Relaxed structures: Sr3Ti2O7

One point defect at a time was put into Sr3Ti2O7: O vacancy (site 2 of 3); O vacancy (site 3 of 3). The perfect cell has 48 atoms. Its lattice was held, and the atoms relaxed.

Sr3Ti2O7 (I4/mmm), relaxed in PBE:
{"group": "I4/mmm", "cell": {"a": 3.933, "c": 20.466}, "sites": [["O", "2a", 0, 0, 0], ["O", "4e", 0, 0, 0.1938], ["O", "8g", 0, 0.5, 0.0964], ["Sr", "2b", 0, 0, 0.5], ["Sr", "4e", 0, 0, 0.3157], ["Ti", "4e", 0, 0, 0.0978]]}

A neutral O vacancy (site 3 of 3) in Sr3Ti2O7 (I4/mmm), 48-atom cell, spin-polarized, relaxed in PBE:
{"group": "C2/m", "cell": {"a": 11.125, "b": 11.125, "c": 10.604, "beta": 105.2}, "sites": [["O", "2b", 0, 0.5, 0], ["O", "4e", 0.25, 0.25, 0], ["O", "4i", 0.0982, 0.5, 0.3927], ["O", "4i", 0.0991, 0, 0.3958], ["O", "8j", 0.0759, 0.1212, 0.8173], ["O", "8j", 0.0769, 0.3749, 0.8073], ["O", "8j", 0.1537, 0.2503, 0.6138], ["O", "8j", 0.1666, 0.1213, 0.182], ["O", "8j", 0.173, 0.3749, 0.1927], ["Sr", "4g", 0, 0.2587, 0], ["Sr", "4i", 0.1517, 0.5, 0.634], ["Sr", "4i", 0.1665, 0, 0.6378], ["Sr", "4i", 0.2411, 0.5, 0.9995], ["Sr", "8j", 0.0923, 0.2575, 0.369], ["Ti", "4i", 0.0483, 0.5, 0.1943], ["Ti", "4i", 0.0549, 0, 0.2191], ["Ti", "8j", 0.2021, 0.2502, 0.8082]]}
